LiCuHBr (P3m1)

This crystal was derived from LiCuClBr (P3m1; itself made from CuCl by substitution) by replacing Cl by H.

How was it computed?
VASP relaxed the cell in PBEsol, with PBE PAW potentials (H, Li_sv, Cu, Br), a 520 eV cutoff, Gaussian smearing of 0.02 eV. That geometry also served for the hybrid HSE06 (our DFT code). A copy was also relaxed with the machine-learned potential PET-MAD-S 1.6.

Computing times, on virtual CPUs of a shared Intel Xeon (Granite Rapids) server
Method | k-points | One run
PBEsol (VASP) | 10×10×6 | not given
HSE06 (our DFT code) | 6×6×3 | 72 s on 1 CPU
PET-MAD-S 1.6 | n/a | under 1 s on 1 CPU
One run is the wall time to compute the 4-atom cell from scratch, at fixed geometry with those k-points, plus any analysis of its bands, orbitals and charges, which differs between methods.

A machine-learned potential finds that this structure, once disturbed, distorts and gains at least 202 meV per atom. The formation energy's elemental references include the Br2 molecule.

Where are the atoms?
The crystal is trigonal (P3m1). Its primitive cell in fractional coordinates:
a, b, c = 3.366, 3.366, 5.886 Å; α, β, γ = 90°, 90°, 120°
Li 0 0 0.8012
H 0 0 0.4785
Cu 0.6667 0.3333 0.4411
Br 0.6667 0.3333 0.0292

Li has 3 Br at 2.36 and 1 H at 1.90 Å; Cu has 1 Br at 2.42 and 3 H at 1.96 Å.

What does the calculation predict?
Property | Method and value
Band gap (eV) | PBEsol gives 0.92, HSE06 gives 2.26
Formation energy (eV/atom) | PBEsol gives −0.374, PET-MAD-S 1.6 gives −0.400
Volume per atom (Å³) | PBEsol gives 14.44, PET-MAD-S 1.6 gives 15.02
Harmonic-mean electron mass (m_e) | PBEsol gives 0.334
Mean electronic permittivity | PBEsol gives 7.37
Highest TO phonon at Γ (cm⁻¹) | PBEsol gives 938, PET-MAD-S 1.6 gives 1006

In PBEsol the gap is indirect.

What is known of its stability?
At 0 K, PBEsol finds it unstable, with imaginary vibration at the zone centre (down to 131i cm⁻¹).